Relaxed structures: Sr3Pd4Sb4

One point defect at a time was put into Sr3Pd4Sb4: Sr vacancy (12-fold site); Sb-on-Pd antisite (site 2 of 3); Pd-on-Sb antisite (10-fold site). The perfect cell has 33 atoms. Its lattice was held, and the atoms relaxed.

Sr3Pd4Sb4 (Pmmm), relaxed in r2SCAN:
{"group": "Pmmm", "cell": {"a": 4.512, "b": 4.631, "c": 13.436}, "sites": [["Pd", "1c", 0, 0, 0.5], ["Pd", "1h", 0.5, 0.5, 0.5], ["Pd", "2s", 0.5, 0, 0.1912], ["Sb", "2s", 0.5, 0, 0.3861], ["Sb", "2t", 0.5, 0.5, 0.1075], ["Sr", "1a", 0, 0, 0], ["Sr", "2r", 0, 0.5, 0.3039]]}

Sr3Pd4Sb4 (Pmmm), relaxed in PBEsol:
{"group": "Pmmm", "cell": {"a": 4.437, "b": 4.588, "c": 13.358}, "sites": [["Pd", "1c", 0, 0, 0.5], ["Pd", "1h", 0.5, 0.5, 0.5], ["Pd", "2s", 0.5, 0, 0.1912], ["Sb", "2s", 0.5, 0, 0.3856], ["Sb", "2t", 0.5, 0.5, 0.1074], ["Sr", "1a", 0, 0, 0], ["Sr", "2r", 0, 0.5, 0.3047]]}

A neutral Sr vacancy (12-fold site) in Sr3Pd4Sb4 (Pmmm), 33-atom cell, relaxed in r2SCAN:
{"group": "P2/m", "cell": {"a": 6.466, "b": 13.436, "c": 10.143, "beta": 107.09}, "sites": [["Pd", "1b", 0, 0.5, 0], ["Pd", "1e", 0.5, 0.5, 0], ["Pd", "2l", 0.5, 0.1897, 0.5], ["Pd", "2n", 0.1685, 0.5, 0.3328], ["Pd", "2n", 0.3358, 0.5, 0.6672], ["Pd", "4o", 0.1706, 0.1928, 0.833], ["Sb", "2j", 0.5, 0.1039, 0], ["Sb", "2l", 0.5, 0.3854, 0.5], ["Sb", "4o", 0.1664, 0.3866, 0.8326], ["Sb", "4o", 0.1677, 0.1055, 0.3278], ["Sr", "2k", 0, 0.3009, 0.5], ["Sr", "2m", 0.3307, 0, 0.6685], ["Sr", "4o", 0.333, 0.3018, 0.1655]]}

A neutral Sr vacancy (12-fold site) in Sr3Pd4Sb4 (Pmmm), 33-atom cell, relaxed in PBEsol:
{"group": "P2/m", "cell": {"a": 6.383, "b": 13.358, "c": 9.991, "beta": 106.7}, "sites": [["Pd", "1b", 0, 0.5, 0], ["Pd", "1e", 0.5, 0.5, 0], ["Pd", "2l", 0.5, 0.1896, 0.5], ["Pd", "2n", 0.1684, 0.5, 0.3335], ["Pd", "2n", 0.3349, 0.5, 0.6668], ["Pd", "4o", 0.1699, 0.1929, 0.8337], ["Sb", "2j", 0.5, 0.104, 0], ["Sb", "2l", 0.5, 0.3847, 0.5], ["Sb", "4o", 0.1657, 0.3862, 0.8323], ["Sb", "4o", 0.1698, 0.1055, 0.3253], ["Sr", "2k", 0, 0.3008, 0.5], ["Sr", "2m", 0.3272, 0, 0.6674], ["Sr", "4o", 0.334, 0.3036, 0.1655]]}

A neutral Sb-on-Pd antisite (site 2 of 3) in Sr3Pd4Sb4 (Pmmm), 33-atom cell, relaxed in r2SCAN:
{"group": "P2/m", "cell": {"a": 6.466, "b": 13.436, "c": 10.143, "beta": 107.09}, "sites": [["Pd", "1b", 0, 0.5, 0], ["Pd", "2l", 0.5, 0.1915, 0.5], ["Pd", "2n", 0.1931, 0.5, 0.3326], ["Pd", "2n", 0.3318, 0.5, 0.6752], ["Pd", "4o", 0.1637, 0.1887, 0.8362], ["Sb", "1e", 0.5, 0.5, 0], ["Sb", "2j", 0.5, 0.1056, 0], ["Sb", "2l", 0.5, 0.385, 0.5], ["Sb", "4o", 0.122, 0.3801, 0.817], ["Sb", "4o", 0.1705, 0.1066, 0.3329], ["Sr", "1a", 0, 0, 0], ["Sr", "2k", 0, 0.297, 0.5], ["Sr", "2m", 0.3297, 0, 0.666], ["Sr", "4o", 0.3534, 0.2981, 0.1669]]}

A neutral Sb-on-Pd antisite (site 2 of 3) in Sr3Pd4Sb4 (Pmmm), 33-atom cell, relaxed in PBEsol:
{"group": "P2/m", "cell": {"a": 6.383, "b": 13.358, "c": 9.991, "beta": 106.7}, "sites": [["Pd", "1b", 0, 0.5, 0], ["Pd", "2l", 0.5, 0.1915, 0.5], ["Pd", "2n", 0.194, 0.5, 0.3308], ["Pd", "2n", 0.332, 0.5, 0.6751], ["Pd", "4o", 0.1633, 0.1886, 0.8368], ["Sb", "1e", 0.5, 0.5, 0], ["Sb", "2j", 0.5, 0.1052, 0], ["Sb", "2l", 0.5, 0.3845, 0.5], ["Sb", "4o", 0.1224, 0.3796, 0.8172], ["Sb", "4o", 0.1707, 0.1064, 0.3326], ["Sr", "1a", 0, 0, 0], ["Sr", "2k", 0, 0.2972, 0.5], ["Sr", "2m", 0.3291, 0, 0.6659], ["Sr", "4o", 0.354, 0.298, 0.1671]]}

A neutral Pd-on-Sb antisite (10-fold site) in Sr3Pd4Sb4 (Pmmm), 33-atom cell, relaxed in r2SCAN:
33
Lattice="4.5119 4.6311 0 -9.0238 4.6311 0 0 0 13.4361" pbc="T T T"
Sr -9.021 4.63 0.013
Sr -4.515 4.632 0.013
Sr 0 4.631 0.01
Sb -6.745 6.936 1.436
Sb -2.279 6.957 1.436
Sb -2.256 2.316 1.464
Pd -6.768 4.631 2.596
Pd -2.265 4.642 2.568
Pd 2.265 4.62 2.568
Sr 0.117 2.194 4.142
Sr -4.629 2.437 4.142
Sr -4.512 6.947 4.158
Pd -6.768 4.631 5.221
Sb -2.215 4.568 5.174
Sb 2.215 4.695 5.174
Pd -2.256 2.316 6.744
Pd 0 4.631 6.738
Pd -4.442 4.736 6.724
Pd -2.349 6.883 6.736
Pd -6.675 7.01 6.736
Pd -4.582 9.158 6.724
Sb -6.768 4.631 8.055
Sb -2.216 4.6 8.257
Sb 2.216 4.662 8.257
Sr -4.512 6.947 9.35
Sr 0.022 2.268 9.358
Sr -4.534 2.364 9.358
Pd -6.768 4.631 10.714
Pd -2.278 4.645 10.869
Pd 2.278 4.617 10.869
Sb -2.256 2.316 11.993
Sb -6.777 6.911 11.971
Sb -2.246 6.982 11.971

A neutral Pd-on-Sb antisite (10-fold site) in Sr3Pd4Sb4 (Pmmm), 33-atom cell, relaxed in PBEsol:
33
Lattice="4.4373 4.5884 0 -8.8745 4.5884 0 0 0 13.3581" pbc="T T T"
Sr -8.872 4.587 0.013
Sr -4.44 4.59 0.013
Sr 0 4.588 0.011
Sb -6.634 6.871 1.422
Sb -2.241 6.894 1.422
Sb -2.219 2.294 1.454
Pd -6.656 4.588 2.582
Pd -2.225 4.6 2.551
Pd 2.225 4.577 2.551
Sr 0.125 2.164 4.127
Sr -4.562 2.424 4.127
Sr -4.437 6.883 4.142
Sb -2.176 4.526 5.135
Sb 2.176 4.651 5.135
Pd -6.656 4.588 5.18
Pd -2.219 2.294 6.701
Pd 0 4.588 6.7
Pd -4.377 4.7 6.678
Pd -2.307 6.826 6.696
Pd -6.567 6.939 6.696
Pd -4.497 9.065 6.678
Sb -6.656 4.588 8.02
Sb -2.189 4.559 8.219
Sb 2.189 4.618 8.219
Sr -4.458 2.334 9.298
Sr 0.021 2.254 9.298
Sr -4.437 6.883 9.297
Pd -6.656 4.588 10.654
Pd -2.239 4.602 10.81
Pd 2.239 4.575 10.81
Sb -2.219 2.294 11.925
Sb -6.668 6.847 11.904
Sb -2.206 6.918 11.904
